Ti6PtPd (P4/mmm)

This crystal was derived from V6PtPd (P4/mmm; itself made from Fe3Pt by substitution) by replacing V by Ti.

The geometry is from PBE (VASP, 500 eV cutoff) under symmetry constraints. Values from the machine-learned potential PET-OMat-S follow a separate relaxation.

Computing times, on virtual CPUs of a shared server
Method | k-points | One run
PBE (VASP) | 9×9×6 | 3.9 min on 4 CPUs
PET-OMat-S | n/a | under 1 s on 1 CPU
One run is the wall time to compute the 8-atom cell from scratch, at fixed geometry with those k-points, plus any analysis of its bands, orbitals and charges, which differs between methods.

A machine-learned potential finds that this structure, once disturbed, distorts and gains at least 11 meV per atom. The density of states is a broadened average over interpolated bands, and can be 20% or more from the value at the Fermi level itself. Bulk Ti6PtPd was computed with parallel spins. At its relaxed geometry under PBE, one antiparallel start ends about 15 meV per magnetic atom higher, and no other order was tried.

The crystal is tetragonal (P4/mmm). Its primitive cell in extended XYZ format, in Å:
8
Lattice="-4.4551 0 0 0 -4.4551 0 0 0 6.5205" pbc="T T T"
Ti -2.228 -2.228 0
Ti -2.228 0 1.6
Ti 0 -2.228 1.6
Ti -2.228 -2.228 3.26
Ti -2.228 0 4.921
Ti 0 -2.228 4.921
Pd 0 0 3.26
Pt 0 0 0

Property | PBE | PET-OMat-S
Formation energy (eV/atom) | −0.383 | −0.393
Spin moment per atom (μB) | 0.21 | n/a
Volume per atom (Å³) | 16.18 | 16.14
Bulk modulus (GPa) | n/a | 126
Density of states at E_F (states/eV per atom) | 1.54 | n/a

It has no band gap in PBE, and the states at the Fermi level are mainly Ti d.

At 0 K, PET-OMat-S finds it unstable, with imaginary vibration in a supercell of 64 atoms (down to 128i cm⁻¹).